Relaxed structures: NbW2Mo2

Biaxial strain was applied to NbW2Mo2 in the (100) plane. Positive strain is tensile. Indices refer to the conventional cell of the ordered crystal (Fmmm). The atoms and the rest of the lattice relaxed, so that the only stress is the imposed one.

NbW2Mo2 (Fmmm), -1% biaxial strain in the (100) plane, relaxed in PBEsol (VASP):
{"group": "Fmmm", "cell": {"a": 3.185, "b": 4.431, "c": 22.209}, "sites": [["Mo", "8i", 0, 0, 0.2989], ["Nb", "4b", 0, 0, 0.5], ["W", "8i", 0, 0, 0.1029]]}

NbW2Mo2 (Fmmm), +1% biaxial strain in the (100) plane, relaxed in PBEsol (VASP):
{"group": "Fmmm", "cell": {"a": 3.138, "b": 4.52, "c": 22.658}, "sites": [["Mo", "8i", 0, 0, 0.2988], ["Nb", "4b", 0, 0, 0.5], ["W", "8i", 0, 0, 0.1032]]}

NbW2Mo2 (Fmmm), +2% biaxial strain in the (100) plane, relaxed in PBEsol (VASP):
{"group": "Fmmm", "cell": {"a": 3.117, "b": 4.565, "c": 22.882}, "sites": [["Mo", "8i", 0, 0, 0.2988], ["Nb", "4b", 0, 0, 0.5], ["W", "8i", 0, 0, 0.1033]]}

NbW2Mo2 (Fmmm), +2% biaxial strain in the (100) plane, other dimensions held, relaxed in PBEsol (VASP):
{"group": "Fmmm", "cell": {"a": 3.161, "b": 4.565, "c": 22.882}, "sites": [["Mo", "8i", 0, 0, 0.2988], ["Nb", "4b", 0, 0, 0.5], ["W", "8i", 0, 0, 0.1034]]}
